Relaxed structures: Cu2ZnSnS4

In Cu2ZnSnS4, every Zn atom was replaced by Mg or Ni. Each began in the structure of Cu2ZnSnS4, and the atoms and the lattice relaxed within its symmetry.

Cu2MgSnS4 (I-4), relaxed in r2SCAN:
{"group": "I-4", "cell": {"a": 5.459, "c": 11.061}, "sites": [["Cu", "2a", 0, 0, 0], ["Cu", "2d", 0, 0.5, 0.75], ["Mg", "2b", 0, 0, 0.5], ["S", "8g", 0.2293, 0.7511, 0.8753], ["Sn", "2c", 0, 0.5, 0.25]]}

Cu2NiSnS4 (I-4), spin-polarized, relaxed in r2SCAN:
{"group": "I-4", "cell": {"a": 5.37, "c": 10.577}, "sites": [["Cu", "2a", 0, 0, 0], ["Cu", "2d", 0, 0.5, 0.75], ["Ni", "2b", 0, 0, 0.5], ["S", "8g", 0.2338, 0.2599, 0.6161], ["Sn", "2c", 0, 0.5, 0.25]]}
